Relaxed structures: Fe4AsP

In Fe4AsP, the spins of the Fe atoms were started parallel, alternating in sign from one plane of Fe to the next, or absent. Indices refer to the conventional cell of the ordered crystal (P21/m). The atoms, the lattice and the sizes of the moments relaxed in each state.

Fe4AsP (P21/m), no spin, relaxed in PBE (VASP):
{"group": "P2_1/m", "cell": {"a": 6.36, "b": 3.543, "c": 6.89, "beta": 116.09}, "sites": [["As", "2e", 0.2275, 0.75, 0.5163], ["Fe", "2e", 0.1121, 0.75, 0.1395], ["Fe", "2e", 0.113, 0.75, 0.7849], ["Fe", "2e", 0.3593, 0.25, 0.3736], ["Fe", "2e", 0.4738, 0.25, 0.826], ["P", "2e", 0.2716, 0.25, 0.0216]]}
